Pt2BiSn (P-6m2)

This crystal was derived from Pd2BiSb (P-6m2; itself made from BiPd by substitution) by replacing Sb by Sn, then replacing Pd by Pt.

VASP relaxed the cell in PBE, with PBE PAW potentials (Sn_d, Pt, Bi_d), a 450 eV cutoff, Gaussian smearing of 0.1 eV. A copy was also relaxed with the machine-learned potential PET-OMAD-S, r2SCAN (our DFT code) and PBEsol (our DFT code).

Computing times, on virtual CPUs of a shared Intel Xeon (Granite Rapids) server
Method | k-points | One run
PBE (VASP) | 10×10×6 | not given
PBEsol (our DFT code) | 10×10×6 | 12 s on 1 CPU
r2SCAN (our DFT code) | 10×10×6 | 26 s on 1 CPU
PET-OMAD-S | n/a | under 1 s on 1 CPU
One run is the wall time to compute the 4-atom cell from scratch, at fixed geometry with those k-points, plus any analysis of its bands, orbitals and charges, which differs between methods.

The density of states is a broadened average over interpolated bands, and can be 20% or more from the value at the Fermi level itself.

The crystal is hexagonal (P-6m2). Its primitive cell in POSCAR format:
Pt2BiSn
1.0
4.3042 0 0
-2.1521 3.7276 0
0 0 5.5546
Pt Sn Bi
2 1 1
Direct
0.6667 0.3333 0.2446
0.6667 0.3333 0.7554
0 0 0
0.3333 0.6667 0.5

At 0 K, PET-OMAD-S finds no imaginary vibration in a supercell of 32 atoms.

Method | Formation energy (eV/atom) | Volume per atom (Å³) | Bulk modulus (GPa) | Density of states within 0.4 eV of E_F (states/eV per atom)
PBE | −0.392 | 22.28 | n/a | 0.43
PET-OMAD-S | −0.403 | 21.30 | 121 | n/a
r2SCAN | −0.414 | 21.59 | n/a | 0.38
PBEsol | −0.404 | 21.29 | n/a | 0.40

It has no band gap in PBE.